Relaxed structures: La8SnSb3Te4

One point defect at a time was put into La8SnSb3Te4: Te vacancy (site 1 of 2); La vacancy (next to 3 Sb and 3 Te). The perfect cell has 32 atoms. Its lattice was held, and the atoms relaxed.

La8SnSb3Te4 (R-3m), relaxed in r2SCAN+D3(BJ)-ATM:
{"group": "R-3m", "cell": {"a": 9.213, "c": 22.55}, "sites": [["La", "6c", 0, 0, 0.253], ["La", "18h", 0.0022, 0.5011, 0.7468], ["Sb", "9e", 0, 0.5, 0], ["Sn", "3a", 0, 0, 0], ["Te", "3b", 0, 0, 0.5], ["Te", "9d", 0, 0.5, 0.5]]}

A neutral Te vacancy (site 1 of 2) in La8SnSb3Te4 (R-3m), 32-atom cell, relaxed in r2SCAN:
{"group": "R-3m", "cell": {"a": 9.253, "c": 45.317}, "sites": [["La", "6c", 0, 0, 0.1232], ["La", "6c", 0, 0, 0.3763], ["La", "18h", 0.0017, 0.5009, 0.8767], ["La", "18h", 0.002, 0.501, 0.3764], ["Sb", "18h", 0.0008, 0.5004, 0.7497], ["Sn", "6c", 0, 0, 0.2512], ["Te", "3b", 0, 0, 0.5], ["Te", "9d", 0, 0.5, 0.5], ["Te", "9e", 0, 0.5, 0]]}

A neutral Te vacancy (site 1 of 2) in La8SnSb3Te4 (R-3m), 32-atom cell, relaxed in PBEsol:
{"group": "R-3m", "cell": {"a": 9.111, "c": 44.466}, "sites": [["La", "6c", 0, 0, 0.1241], ["La", "6c", 0, 0, 0.3764], ["La", "18h", 0.0007, 0.5004, 0.8759], ["La", "18h", 0.001, 0.5005, 0.3762], ["Sb", "18h", 0.0008, 0.5004, 0.2497], ["Sn", "6c", 0, 0, 0.2486], ["Te", "3a", 0, 0, 0], ["Te", "9d", 0, 0.5, 0.5], ["Te", "9e", 0, 0.5, 0]]}

A neutral Te vacancy (site 1 of 2) in La8SnSb3Te4 (R-3m), 32-atom cell, relaxed in r2SCAN+D3(BJ)-ATM:
{"group": "R-3m", "cell": {"a": 9.213, "c": 45.1}, "sites": [["La", "6c", 0, 0, 0.1233], ["La", "6c", 0, 0, 0.3763], ["La", "18h", 0.0009, 0.5005, 0.3762], ["La", "18h", 0.0019, 0.5009, 0.8767], ["Sb", "18h", 0.0008, 0.5004, 0.7497], ["Sn", "6c", 0, 0, 0.2513], ["Te", "3b", 0, 0, 0.5], ["Te", "9d", 0, 0.5, 0.5], ["Te", "9e", 0, 0.5, 0]]}

A neutral La vacancy (next to 3 Sb and 3 Te) in La8SnSb3Te4 (R-3m), 32-atom cell, relaxed in r2SCAN:
{"group": "R3m", "cell": {"a": 9.253, "c": 45.317}, "sites": [["La", "3a", 0, 0, 0.3741], ["La", "3a", 0, 0, 0.6268], ["La", "3a", 0, 0, 0.8732], ["La", "9b", 0.0009, 0.5005, 0.1268], ["La", "9b", 0.0022, 0.5011, 0.6268], ["La", "9b", 0.0027, 0.5014, 0.872], ["La", "9b", 0.1694, 0.3389, 0.7076], ["Sb", "9b", 0.0024, 0.5012, 0.5001], ["Sb", "9b", 0.1673, 0.3346, 0.3335], ["Sn", "3a", 0, 0, 0.5], ["Sn", "3a", 0, 0, 0.9999], ["Te", "3a", 0, 0, 0.25], ["Te", "3a", 0, 0, 0.75], ["Te", "9b", 0.0021, 0.501, 0.25], ["Te", "9b", 0.168, 0.336, 0.0832]]}

A neutral La vacancy (next to 3 Sb and 3 Te) in La8SnSb3Te4 (R-3m), 32-atom cell, relaxed in PBEsol:
{"group": "R3m", "cell": {"a": 9.111, "c": 44.466}, "sites": [["La", "3a", 0, 0, 0.1271], ["La", "3a", 0, 0, 0.3737], ["La", "3a", 0, 0, 0.6253], ["La", "9b", 0.0042, 0.5021, 0.6254], ["La", "9b", 0.1667, 0.3335, 0.2069], ["La", "9b", 0.1673, 0.3346, 0.707], ["La", "9b", 0.1681, 0.3361, 0.4607], ["Sb", "9b", 0.0009, 0.5004, 0.9998], ["Sb", "9b", 0.0015, 0.5008, 0.5004], ["Sn", "3a", 0, 0, 0.0001], ["Sn", "3a", 0, 0, 0.4999], ["Te", "3a", 0, 0, 0.2499], ["Te", "3a", 0, 0, 0.75], ["Te", "9b", 0.1669, 0.3338, 0.583], ["Te", "9b", 0.1671, 0.3342, 0.0835]]}

A neutral La vacancy (next to 3 Sb and 3 Te) in La8SnSb3Te4 (R-3m), 32-atom cell, relaxed in r2SCAN+D3(BJ)-ATM:
{"group": "R3m", "cell": {"a": 9.213, "c": 45.1}, "sites": [["La", "3a", 0, 0, 0.3744], ["La", "3a", 0, 0, 0.6267], ["La", "3a", 0, 0, 0.873], ["La", "9b", 0.0009, 0.5005, 0.1267], ["La", "9b", 0.0021, 0.501, 0.6267], ["La", "9b", 0.0027, 0.5014, 0.8721], ["La", "9b", 0.1694, 0.3388, 0.7077], ["Sb", "9b", 0.001, 0.5005, 0.4999], ["Sb", "9b", 0.1672, 0.3344, 0.3335], ["Sn", "3a", 0, 0, 0.5], ["Sn", "3a", 0, 0, 0.9999], ["Te", "3a", 0, 0, 0.25], ["Te", "3a", 0, 0, 0.75], ["Te", "9b", 0.0018, 0.5009, 0.25], ["Te", "9b", 0.1672, 0.3345, 0.0834]]}
